Relaxed structures: HgZn7S8

In HgZn7S8, every S atom was replaced by Se or Te. Each began in the structure of HgZn7S8, and the atoms and the lattice relaxed within its symmetry.

HgZn7S8 (P3m1), relaxed in r2SCAN:
{"group": "P3m1", "cell": {"a": 3.844, "c": 25.353}, "sites": [["Hg", "1a", 0, 0, 0.2545], ["S", "1a", 0, 0, 0.3536], ["S", "1a", 0, 0, 0.7196], ["S", "1a", 0, 0, 0.9642], ["S", "1b", "1/3", "2/3", 0.0863], ["S", "1b", "1/3", "2/3", 0.5975], ["S", "1c", "2/3", "1/3", 0.2077], ["S", "1c", "2/3", "1/3", 0.4754], ["S", "1c", "2/3", "1/3", 0.842], ["Zn", "1a", 0, 0, 0.6277], ["Zn", "1a", 0, 0, 0.8723], ["Zn", "1b", "1/3", "2/3", 0.5056], ["Zn", "1b", "1/3", "2/3", 0.9944], ["Zn", "1c", "2/3", "1/3", 0.1163], ["Zn", "1c", "2/3", "1/3", 0.3834], ["Zn", "1c", "2/3", "1/3", 0.75]]}

HgZn7S8 (P3m1), relaxed in PBEsol:
{"group": "P3m1", "cell": {"a": 3.821, "c": 25.174}, "sites": [["Hg", "1a", 0, 0, 0.2544], ["S", "1a", 0, 0, 0.3533], ["S", "1a", 0, 0, 0.7196], ["S", "1a", 0, 0, 0.9643], ["S", "1b", "1/3", "2/3", 0.0866], ["S", "1b", "1/3", "2/3", 0.5974], ["S", "1c", "2/3", "1/3", 0.208], ["S", "1c", "2/3", "1/3", 0.4753], ["S", "1c", "2/3", "1/3", 0.8422], ["Zn", "1a", 0, 0, 0.6276], ["Zn", "1a", 0, 0, 0.8723], ["Zn", "1b", "1/3", "2/3", 0.5054], ["Zn", "1b", "1/3", "2/3", 0.9945], ["Zn", "1c", "2/3", "1/3", 0.1165], ["Zn", "1c", "2/3", "1/3", 0.3831], ["Zn", "1c", "2/3", "1/3", 0.7499]]}

HgZn7Se8 (P3m1), relaxed in PBEsol:
{"group": "P3m1", "cell": {"a": 4.018, "c": 26.421}, "sites": [["Hg", "1a", 0, 0, 0.2537], ["Se", "1a", 0, 0, 0.3525], ["Se", "1a", 0, 0, 0.7195], ["Se", "1a", 0, 0, 0.9648], ["Se", "1b", "1/3", "2/3", 0.0873], ["Se", "1b", "1/3", "2/3", 0.5972], ["Se", "1c", "2/3", "1/3", 0.2091], ["Se", "1c", "2/3", "1/3", 0.4747], ["Se", "1c", "2/3", "1/3", 0.8424], ["Zn", "1a", 0, 0, 0.6273], ["Zn", "1a", 0, 0, 0.8726], ["Zn", "1b", "1/3", "2/3", 0.5049], ["Zn", "1b", "1/3", "2/3", 0.995], ["Zn", "1c", "2/3", "1/3", 0.1172], ["Zn", "1c", "2/3", "1/3", 0.3823], ["Zn", "1c", "2/3", "1/3", 0.7499]]}

HgZn7Te8 (P3m1), relaxed in PBEsol:
{"group": "P3m1", "cell": {"a": 4.324, "c": 28.337}, "sites": [["Hg", "1a", 0, 0, 0.2527], ["Te", "1a", 0, 0, 0.3508], ["Te", "1a", 0, 0, 0.7194], ["Te", "1a", 0, 0, 0.9658], ["Te", "1b", "1/3", "2/3", 0.0888], ["Te", "1b", "1/3", "2/3", 0.5965], ["Te", "1c", "2/3", "1/3", 0.2111], ["Te", "1c", "2/3", "1/3", 0.4735], ["Te", "1c", "2/3", "1/3", 0.8428], ["Zn", "1a", 0, 0, 0.6267], ["Zn", "1a", 0, 0, 0.8732], ["Zn", "1b", "1/3", "2/3", 0.5038], ["Zn", "1b", "1/3", "2/3", 0.9961], ["Zn", "1c", "2/3", "1/3", 0.1188], ["Zn", "1c", "2/3", "1/3", 0.3807], ["Zn", "1c", "2/3", "1/3", 0.7498]]}

HgZn7Se8 (P3m1), held on the lattice of HgZn7S8, relaxed in r2SCAN:
{"group": "P3m1", "cell": {"a": 3.844, "c": 25.354}, "sites": [["Hg", "1a", 0, 0, 0.2557], ["Se", "1a", 0, 0, 0.354], ["Se", "1a", 0, 0, 0.7196], ["Se", "1a", 0, 0, 0.9642], ["Se", "1b", "1/3", "2/3", 0.0863], ["Se", "1b", "1/3", "2/3", 0.5976], ["Se", "1c", "2/3", "1/3", 0.2074], ["Se", "1c", "2/3", "1/3", 0.4756], ["Se", "1c", "2/3", "1/3", 0.8421], ["Zn", "1a", 0, 0, 0.6274], ["Zn", "1a", 0, 0, 0.8721], ["Zn", "1b", "1/3", "2/3", 0.5055], ["Zn", "1b", "1/3", "2/3", 0.9941], ["Zn", "1c", "2/3", "1/3", 0.1158], ["Zn", "1c", "2/3", "1/3", 0.3834], ["Zn", "1c", "2/3", "1/3", 0.7497]]}

HgZn7Se8 (P3m1), held on the lattice of HgZn7S8, relaxed in PBEsol:
{"group": "P3m1", "cell": {"a": 3.821, "c": 25.174}, "sites": [["Hg", "1a", 0, 0, 0.2557], ["Se", "1a", 0, 0, 0.3539], ["Se", "1a", 0, 0, 0.7196], ["Se", "1a", 0, 0, 0.9643], ["Se", "1b", "1/3", "2/3", 0.0864], ["Se", "1b", "1/3", "2/3", 0.5976], ["Se", "1c", "2/3", "1/3", 0.2076], ["Se", "1c", "2/3", "1/3", 0.4756], ["Se", "1c", "2/3", "1/3", 0.8421], ["Zn", "1a", 0, 0, 0.6274], ["Zn", "1a", 0, 0, 0.8721], ["Zn", "1b", "1/3", "2/3", 0.5054], ["Zn", "1b", "1/3", "2/3", 0.9941], ["Zn", "1c", "2/3", "1/3", 0.1158], ["Zn", "1c", "2/3", "1/3", 0.3832], ["Zn", "1c", "2/3", "1/3", 0.7497]]}
